Relaxed structures: TiSi2

Films of TiSi2 with (001) faces were cut to different thicknesses. Each has the bulk's composition, and bare surfaces. The in-plane lattice was held at the bulk's, and all atoms relaxed.

The (001) surface of TiSi2 (Cmcm), 3.6 Å film, relaxed in PBEsol (GPAW):
6
Lattice="6.913 0 0 -0.8972 3.4059 0 0 0 14.78" pbc="T T F"
Si 0.178 1.868 6.403
Si 3.314 0.873 6.605
Ti 4.777 3.08 6.577
Ti 1.239 0.326 8.203
Si 2.701 2.533 8.175
Si 5.838 1.538 8.377

The (001) surface of TiSi2 (Cmcm), 5.3 Å film, relaxed in PBEsol (GPAW):
9
Lattice="6.913 0 0 -0.8972 3.4059 0 0 0 16.56" pbc="T T F"
Si 0.218 1.878 6.401
Si 3.259 0.859 6.522
Ti 4.75 3.072 6.531
Ti 1.302 0.343 8.28
Si 5.721 1.507 8.28
Si 2.819 2.564 8.28
Si 3.259 0.859 10.038
Ti 4.75 3.072 10.029
Si 0.218 1.878 10.159

The (001) surface of TiSi2 (Cmcm), 7.1 Å film, relaxed in PBEsol (GPAW):
12
Lattice="6.913 0 0 -0.8972 3.4059 0 0 0 18.34" pbc="T T F"
Si 0.16 1.863 6.398
Si 3.222 0.849 6.514
Ti 4.727 3.066 6.569
Ti 1.29 0.34 8.247
Si 2.789 2.556 8.224
Si 5.686 1.498 8.289
Si 3.227 0.85 10.116
Si 0.33 1.908 10.051
Ti 4.726 3.066 10.093
Ti 1.288 0.339 11.771
Si 2.794 2.557 11.826
Si 5.856 1.543 11.942

The (001) surface of TiSi2 (Cmcm), 8.9 Å film, relaxed in PBEsol (GPAW):
15
Lattice="6.913 0 0 -0.8972 3.4059 0 0 0 20.12" pbc="T T F"
Si 0.202 1.874 6.383
Si 3.24 0.853 6.499
Ti 4.736 3.069 6.564
Si 2.803 2.56 8.22
Ti 1.308 0.345 8.26
Si 5.729 1.509 8.273
Si 3.234 0.852 10.06
Si 0.36 1.916 10.06
Ti 4.713 3.063 10.06
Si 5.729 1.509 11.847
Ti 1.308 0.345 11.86
Si 2.803 2.56 11.9
Si 3.24 0.853 13.621
Ti 4.736 3.069 13.556
Si 0.202 1.874 13.737
